Co2PtNi4 (Imm2)

The starting structure is that of Ni (Fm-3m), with 2/7 of the Ni replaced by Co and 1/7 of the Ni replaced by Pt in one ordered arrangement.

Method
The geometry is from PBEsol (420 eV cutoff) under symmetry constraints. Values from the machine-learned potential MACE-MPA-0 and r2SCAN follow a separate relaxation.

Computing times, on virtual CPUs of a shared AMD EPYC server
Method | k-points | One run
PBEsol | 15×15×15 | 3.1 min on 4 CPUs
r2SCAN | 15×15×15 | 1.8 min on 16 CPUs
MACE-MPA-0 | n/a | under 1 s on 1 CPU
One run is the wall time to compute the 7-atom cell from scratch, at fixed geometry with those k-points, plus any analysis of its bands, orbitals and charges, which differs between methods.

Bulk Co2PtNi4 was computed with parallel spins. At its relaxed geometry under PBEsol, one antiparallel start ends about 15 meV per magnetic atom higher, and no other order was tried.

Structure
The crystal is orthorhombic (Imm2). Its primitive cell in JSON:
{"lattice_angstrom": [[-2.5392, 0.0, 0.0], [0.0, 3.497, 0.0], [1.2696, -1.7485, -8.8161]], "species": ["Co", "Co", "Ni", "Ni", "Ni", "Ni", "Pt"], "fractional": [[0.8497, 0.8497, 0.6994], [0.5757, 0.5757, 0.1514], [0.0081, 0.0081, 0.0163], [0.2815, 0.2815, 0.563], [0.7131, 0.7131, 0.4261], [0.144, 0.144, 0.2879], [0.4279, 0.4279, 0.8558]]}

Stability
At 0 K, PBEsol finds no imaginary vibration at the zone centre.

Properties
Property | PBEsol | MACE-MPA-0 | r2SCAN
Formation energy (eV/atom) | −0.010 | −0.012 | −0.028
Spin moment per atom (μB) | 0.91 | n/a | 1.03
Volume per atom (Å³) | 11.18 | 11.77 | 11.42
Bulk modulus (GPa) | 238 | 216 | 220

It has no band gap in PBEsol, and the states at the Fermi level are mainly Ni d and Co d.